Tetragonal Hg2Cd2Se3Te from first principles

This crystal was built from Hg2Zn2Se3Te (P-4m2; itself made from ZnSe by substitution) by replacing Zn by Cd.

How was it computed?
We optimised the atoms and lattice with plane-wave r2SCAN in our DFT code, keeping the symmetry. For comparison we relaxed it with the hybrid HSE06 (VASP), PBEsol (our DFT code) and the machine-learned potential PET-OMat-S.

Computing times, on virtual CPUs of a shared AMD EPYC server
Method | k-points | One run
r2SCAN (our DFT code) | 6×6×2 | 62 s on 1 CPU
r2SCAN (GPAW) | 6×6×2 | not given
PBEsol (our DFT code) | 6×6×2 | 40 s on 1 CPU
MS1 (VASP) | 6×6×2 | not given
B1WC (VASP) | 3×3×1 | not given
HSE06 (VASP) | 5×5×2 | not given
PET-OMat-S | n/a | under 1 s on 1 CPU
One run is the wall time to compute the 8-atom cell from scratch, at fixed geometry with those k-points, plus any analysis of its bands, orbitals and charges, which differs between methods. Semilocal runs correct the energies, forces and stresses of HSE06 (VASP) for a coarse k-mesh, and a single run's time leaves them out.

Spin-orbit coupling is left out of the properties listed below, though the crystal holds Hg and Te. The HSE06 k-mesh is coarse, which can put its gap about 0.1 eV off.

Where are the atoms?
The crystal is tetragonal (P-4m2). Its primitive cell in POSCAR format:
Hg2Cd2Se3Te
1.0
4.4358 0 0
0 4.4358 0
0 0 12.4502
Cd Se Te Hg
2 3 1 2
Direct
0 0.5 0.119
0.5 0 0.881
0.5 0.5 0.238
0.5 0.5 0.762
0 0 0
0 0 0.5
0.5 0 0.3611
0 0.5 0.6389

Cd has 4 Se at 2.67 Å; Hg has 2 Se at 2.70 and 2 Te at 2.81 Å.

What does the calculation predict?
Property | Method and value
Band gap (eV) | r2SCAN gives 0.00, HSE06 gives 0.42, PBEsol gives 0.00
Formation energy (eV/atom) | r2SCAN gives −0.482, HSE06 gives −0.512, PBEsol gives −0.362, PET-OMat-S gives −0.391
Volume per atom (Å³) | r2SCAN gives 30.62, HSE06 gives 30.68, PBEsol gives 29.85, PET-OMat-S gives 31.83
Bulk modulus (GPa) | PBEsol gives 49, PET-OMat-S gives 40
Shear modulus (GPa) | PBEsol gives 14, PET-OMat-S gives 15
Debye temperature from elasticity (K) | PBEsol gives 156, PET-OMat-S gives 159

It has no band gap in r2SCAN.

What is known of its stability?
At 0 K, r2SCAN finds no imaginary vibration at the zone centre.